Relaxed structures: Y2SiS

In Y2SiS, a fraction x of the Si atoms was replaced by Sn. Every composition used one cell of 8 atoms with 2 of these sites, and the atoms and the lattice relaxed.

Y2SiS (I41/amd), relaxed in PBEsol (our DFT code):
{"group": "I4_1/amd", "origin": 2, "cell": {"a": 5.622, "c": 11.253}, "sites": [["S", "4a", 0, 0.25, 0.875], ["Si", "4b", 0, 0.25, 0.375], ["Y", "8e", 0, 0.25, 0.1225]]}

Y2SiS (I41/amd), relaxed in vdW-DF2 (VASP):
{"group": "I4_1/amd", "origin": 2, "cell": {"a": 5.806, "c": 11.685}, "sites": [["S", "4a", 0, 0.25, 0.875], ["Si", "4b", 0, 0.25, 0.375], ["Y", "8e", 0, 0.25, 0.1271]]}

Y2SiS (I41/amd), relaxed in r2SCAN+D3(BJ) (our DFT code):
{"group": "I4_1/amd", "origin": 2, "cell": {"a": 5.676, "c": 11.381}, "sites": [["S", "4a", 0, 0.25, 0.875], ["Si", "4b", 0, 0.25, 0.375], ["Y", "8e", 0, 0.25, 0.1245]]}

Y2SiS (I41/amd), relaxed in HSE06 (our DFT code):
{"group": "I4_1/amd", "origin": 2, "cell": {"a": 5.692, "c": 11.419}, "sites": [["S", "4a", 0, 0.25, 0.875], ["Si", "4b", 0, 0.25, 0.375], ["Y", "8e", 0, 0.25, 0.1251]]}

Y2SiS (I41/amd), relaxed in HISS (our DFT code):
{"group": "I4_1/amd", "origin": 2, "cell": {"a": 5.697, "c": 11.434}, "sites": [["S", "4a", 0, 0.25, 0.875], ["Si", "4b", 0, 0.25, 0.375], ["Y", "8e", 0, 0.25, 0.1257]]}

Y2SiS (I41/amd), relaxed in vdW-DF (SIESTA):
{"group": "I4_1/amd", "origin": 2, "cell": {"a": 5.763, "c": 11.577}, "sites": [["S", "4a", 0, 0.25, 0.875], ["Si", "4b", 0, 0.25, 0.375], ["Y", "8e", 0, 0.25, 0.1257]]}

Y4SnSiS2 (I-4m2), relaxed in vdW-DF2 (VASP):
{"group": "I-4m2", "cell": {"a": 5.946, "c": 11.86}, "sites": [["S", "2a", 0, 0, 0], ["S", "2c", 0, 0.5, 0.25], ["Si", "2b", 0, 0, 0.5], ["Sn", "2d", 0, 0.5, 0.75], ["Y", "4e", 0, 0, 0.2537], ["Y", "4f", 0, 0.5, 0.008]]}

Y4SnSiS2 (I-4m2), relaxed in r2SCAN+D3(BJ) (our DFT code):
{"group": "I-4m2", "cell": {"a": 5.8, "c": 11.538}, "sites": [["S", "2a", 0, 0, 0], ["S", "2c", 0, 0.5, 0.25], ["Si", "2b", 0, 0, 0.5], ["Sn", "2d", 0, 0.5, 0.75], ["Y", "4e", 0, 0, 0.2506], ["Y", "4f", 0, 0.5, 0.0088]]}

Y4SnSiS2 (I-4m2), relaxed in HSE06 (our DFT code):
{"group": "I-4m2", "cell": {"a": 5.819, "c": 11.574}, "sites": [["S", "2a", 0, 0, 0], ["S", "2c", 0, 0.5, 0.25], ["Si", "2b", 0, 0, 0.5], ["Sn", "2d", 0, 0.5, 0.75], ["Y", "4e", 0, 0, 0.2512], ["Y", "4f", 0, 0.5, 0.0087]]}

Y4SnSiS2 (I-4m2), relaxed in HISS (our DFT code):
{"group": "I-4m2", "cell": {"a": 5.824, "c": 11.59}, "sites": [["S", "2a", 0, 0, 0], ["S", "2c", 0, 0.5, 0.25], ["Si", "2b", 0, 0, 0.5], ["Sn", "2d", 0, 0.5, 0.75], ["Y", "4e", 0, 0, 0.252], ["Y", "4f", 0, 0.5, 0.008]]}

Y4SnSiS2 (I-4m2), relaxed in vdW-DF (SIESTA):
{"group": "I-4m2", "cell": {"a": 5.899, "c": 11.746}, "sites": [["S", "2a", 0, 0, 0], ["S", "2c", 0, 0.5, 0.25], ["Si", "2b", 0, 0, 0.5], ["Sn", "2d", 0, 0.5, 0.75], ["Y", "4e", 0, 0, 0.252], ["Y", "4f", 0, 0.5, 0.0087]]}

Y2SnS (I41/amd), relaxed in PBEsol (our DFT code):
{"group": "I4_1/amd", "origin": 2, "cell": {"a": 5.865, "c": 11.547}, "sites": [["S", "4a", 0, 0.25, 0.875], ["Sn", "4b", 0, 0.25, 0.375], ["Y", "8e", 0, 0.25, 0.1141]]}

Y2SnS (I41/amd), relaxed in vdW-DF2 (VASP):
{"group": "I4_1/amd", "origin": 2, "cell": {"a": 6.081, "c": 12.001}, "sites": [["S", "4a", 0, 0.25, 0.875], ["Sn", "4b", 0, 0.25, 0.375], ["Y", "8e", 0, 0.25, 0.1169]]}

Y2SnS (I41/amd), relaxed in r2SCAN+D3(BJ) (our DFT code):
{"group": "I4_1/amd", "origin": 2, "cell": {"a": 5.918, "c": 11.675}, "sites": [["S", "4a", 0, 0.25, 0.875], ["Sn", "4b", 0, 0.25, 0.375], ["Y", "8e", 0, 0.25, 0.1162]]}

Y2SnS (I41/amd), relaxed in HSE06 (our DFT code):
{"group": "I4_1/amd", "origin": 2, "cell": {"a": 5.942, "c": 11.703}, "sites": [["S", "4a", 0, 0.25, 0.875], ["Sn", "4b", 0, 0.25, 0.375], ["Y", "8e", 0, 0.25, 0.1162]]}
